Computed properties of CoPtCuAl3 (P4mm)

CoPtCuAl3 was derived from CoPtNiAl3 (P4mm; itself made from NiAl by substitution) by replacing Ni by Cu.

How was it computed?
The geometry is from PBEsol (420 eV cutoff) under symmetry constraints. Values from the machine-learned potential PET-OMat-S follow a separate relaxation.

Computing times, on virtual CPUs of a shared Intel Xeon (Granite Rapids) server
Method | k-points | One run
PBEsol | 14×14×4 | 2.2 min on 2 CPUs
PET-OMat-S | n/a | under 1 s on 1 CPU
One run is the wall time to compute the 6-atom cell from scratch, at fixed geometry with those k-points, plus any analysis of its bands, orbitals and charges, which differs between methods.

The density of states is a broadened average over interpolated bands, and can be 20% or more from the value at the Fermi level itself. Bulk CoPtCuAl3 was computed with parallel spins. At its relaxed geometry under PBEsol, the lower of two antiparallel starts ends within 15 meV per magnetic atom, so the true order is left open.

Where are the atoms?
The crystal is tetragonal (P4mm). Its primitive cell in JSON:
{"lattice_angstrom": [[2.9335, 0.0, 0.0], [0.0, 2.9335, 0.0], [0.0, 0.0, 8.9463]], "species": ["Al", "Al", "Al", "Co", "Cu", "Pt"], "fractional": [[0.5, 0.5, 0.1875], [0.5, 0.5, 0.4886], [0.5, 0.5, 0.8247], [0.0, 0.0, 0.3392], [0.0, 0.0, 0.655], [0.0, 0.0, 0.0052]]}

What does the calculation predict?
Property | PBEsol | PET-OMat-S
Formation energy (eV/atom) | −0.594 | −0.584
Spin moment per atom (μB) | 0.08 | n/a
Volume per atom (Å³) | 12.83 | 13.22
Bulk modulus (GPa) | n/a | 149
Density of states at E_F (states/eV per atom) | 0.33 | n/a

It has no band gap in PBEsol.

What is known of its stability?
At 0 K, PET-OMat-S finds no imaginary vibration in a supercell of 24 atoms.